NbBGe2 (P3m1)

NbBGe2 was built from VBGe2 (P3m1; itself made from SiC by substitution) by replacing V by Nb.

How was it computed?
We optimised the atoms and lattice with plane-wave r2SCAN in VASP, keeping the symmetry. For comparison we relaxed it with PBEsol (VASP), the machine-learned potential PET-OMat-S and LDA (GPAW).

Computing times, on virtual CPUs of a shared Intel Xeon server
Method | k-points | One run
r2SCAN (VASP) | 13×13×8 | not given
PBEsol (VASP) | 13×13×8 | not given
LDA (GPAW) | 13×13×8 | 60 s on 2 CPUs
PET-OMat-S | n/a | under 1 s on 1 CPU
One run is the wall time to compute the 4-atom cell from scratch, at fixed geometry with those k-points, plus any analysis of its bands, orbitals and charges, which differs between methods.

Where are the atoms?
The crystal is trigonal (P3m1). Its primitive cell in extended XYZ format, in Å:
4
Lattice="3.7841 0 0 -1.8921 3.2772 0 0 0 5.5383" pbc="T T T"
B 1.892 1.092 3.94
Nb 0 2.185 3.439
Ge 0 2.185 0.534
Ge 1.892 1.092 1.778

Nb has 3 B at 2.24 and 5 Ge at 2.63 to 2.91 Å.

What does the calculation predict?
Property | Method and value
Formation energy (eV/atom) | r2SCAN gives 0.219, PBEsol gives 0.227, PET-OMat-S gives 0.313, LDA gives 0.232
Volume per atom (Å³) | r2SCAN gives 17.17, PBEsol gives 16.62, PET-OMat-S gives 17.45, LDA gives 16.21
Bulk modulus (GPa) | PET-OMat-S gives 85
Highest TO phonon at Γ (cm⁻¹) | r2SCAN gives 539, PBEsol gives 534, PET-OMat-S gives 454

It has no band gap in r2SCAN.

What is known of its stability?
At 0 K, r2SCAN finds no imaginary vibration at the zone centre. In r2SCAN it is unstable against its elements.